CuBeAs (P63/mmc)

CuBeAs was built from LiBeSb (P63/mmc; itself made from NaBeSb by substitution) by replacing Sb by As, then replacing Li by Cu.

How was it computed?
The geometry is from PBE (VASP, 520 eV cutoff) under symmetry constraints. Values from the machine-learned potential PET-MAD-S 1.6 and revPBE (GPAW) follow a separate relaxation.

Computing times, on virtual CPUs of a shared server
Method | k-points | One run
PBE (VASP) | 12×12×5 | not given
revPBE (GPAW) | 12×12×5 | 63 s on 2 CPUs
PET-MAD-S 1.6 | n/a | under 1 s on 1 CPU
One run is the wall time to compute the 6-atom cell from scratch, at fixed geometry with those k-points, plus any analysis of its bands, orbitals and charges, which differs between methods.

A machine-learned potential finds that this structure, once disturbed, distorts and gains at least 171 meV per atom.

Where are the atoms?
data_CuBeAs
_symmetry_space_group_name_H-M 'P63/mmc'
_symmetry_Int_Tables_number 194
_cell_length_a 3.766
_cell_length_b 3.766
_cell_length_c 7.01
_cell_angle_alpha 90
_cell_angle_beta 90
_cell_angle_gamma 120
loop_
_atom_site_label
_atom_site_fract_x
_atom_site_fract_y
_atom_site_fract_z
Cu1 0 0 0
Be1 0.6667 0.3333 0.25
As1 0.3333 0.6667 0.25

What is known of its stability?
At 0 K, PBE finds a vibration that is very soft or unstable. In PBE it is unstable against its elements.

What does the calculation predict?
Formation energy (eV/atom): PBE gives 0.186, PET-MAD-S 1.6 gives 0.218, revPBE gives 0.173
Volume per atom (Å³): PBE gives 14.35, PET-MAD-S 1.6 gives 14.50, revPBE gives 14.79

It has no band gap in PBE.